Computed properties of Zr5TaPd2Zn4 (I4/mmm)

This crystal was modelled from Zr3PdZn2 (P4/mmm) by replacing 16.7% of the Zr by Ta in an ordered pattern.

Method
We optimised the atoms and lattice with plane-wave r2SCAN, keeping the symmetry. For comparison we relaxed it with PBEsol and the machine-learned potential PET-MAD-S 1.6.

Computing times, on virtual CPUs of a shared Intel Xeon server
Method | k-points | One run
r2SCAN | 7×7×7 | 2.2 min on 2 CPUs
PBEsol | 7×7×7 | 3 min on 1 CPU
PET-MAD-S 1.6 | n/a | under 1 s on 1 CPU
One run is the wall time to compute the 12-atom cell from scratch, at fixed geometry with those k-points, plus any analysis of its bands, orbitals and charges, which differs between methods.

The density of states is a broadened average over interpolated bands, and can be 20% or more from the value at the Fermi level itself.

Properties
Property | r2SCAN | PBEsol | PET-MAD-S 1.6
Formation energy (eV/atom) | −0.319 | −0.313 | −0.333
Volume per atom (Å³) | 17.97 | 17.50 | 17.92
Density of states within 0.4 eV of E_F (states/eV per atom) | 0.74 | 0.80 | n/a

It has no band gap in r2SCAN.

Stability
At 0 K, r2SCAN finds it unstable, with imaginary vibration at the zone centre (down to 32i cm⁻¹).

Structure
The crystal is tetragonal (I4/mmm). Its primitive cell in POSCAR format:
Zr5TaPd2Zn4
1.0
-3.4624 3.4624 0
-3.4624 -3.4624 0
3.4624 0 8.9919
Zn Ta Zr Pd
4 1 5 2
Direct
0.079 0.579 0.1579
0.579 0.079 0.1579
0.421 0.921 0.8421
0.921 0.421 0.8421
0 0 0
0.5 0.5 0
0.1568 0.1568 0.3136
0.6703 0.6703 0.3407
0.3297 0.3297 0.6593
0.8432 0.8432 0.6864
0.25 0.75 0.5
0.75 0.25 0.5